Relaxed structures: Sc3InN4

Biaxial strain was applied to Sc3InN4 in the (100) plane. Positive strain is tensile. Indices refer to the conventional cell of the ordered crystal (C2/m). On the cubic axes of the simpler crystal in which Sc and In aren't told apart, (100) is of the type {111}. The atoms and the rest of the lattice relaxed, so that the only stress is the imposed one.

Sc3InN4 (C2/m), -0.8% biaxial strain in the (100) plane, relaxed in PBE (VASP):
{"group": "C2/m", "cell": {"a": 10.716, "b": 3.213, "c": 5.547, "beta": 99.65}, "sites": [["In", "2a", 0, 0, 0], ["N", "4i", 0.1267, 0, 0.3859], ["N", "4i", 0.1311, 0.5, 0.8693], ["Sc", "2d", 0, 0.5, 0.5], ["Sc", "4i", 0.2496, 0, 0.7489]]}

Sc3InN4 (C2/m), +0.8% biaxial strain in the (100) plane, relaxed in PBE (VASP):
{"group": "C2/m", "cell": {"a": 10.643, "b": 3.265, "c": 5.637, "beta": 99.84}, "sites": [["In", "2a", 0, 0, 0], ["N", "4i", 0.1269, 0, 0.3863], ["N", "4i", 0.131, 0.5, 0.8691], ["Sc", "2d", 0, 0.5, 0.5], ["Sc", "4i", 0.2495, 0, 0.7487]]}

Sc3InN4 (C2/m), +1.6% biaxial strain in the (100) plane, relaxed in PBE (VASP):
{"group": "C2/m", "cell": {"a": 10.607, "b": 3.291, "c": 5.681, "beta": 99.93}, "sites": [["In", "2a", 0, 0, 0], ["N", "4i", 0.1269, 0, 0.3866], ["N", "4i", 0.131, 0.5, 0.869], ["Sc", "2d", 0, 0.5, 0.5], ["Sc", "4i", 0.2495, 0, 0.7487]]}

Sc3InN4 (C2/m), +1.6% biaxial strain in the (100) plane, other dimensions held, relaxed in PBE (VASP):
{"group": "C2/m", "cell": {"a": 10.684, "b": 3.291, "c": 5.681, "beta": 99.89}, "sites": [["In", "2a", 0, 0, 0], ["N", "4i", 0.1269, 0, 0.3866], ["N", "4i", 0.131, 0.5, 0.869], ["Sc", "2d", 0, 0.5, 0.5], ["Sc", "4i", 0.2493, 0, 0.7486]]}
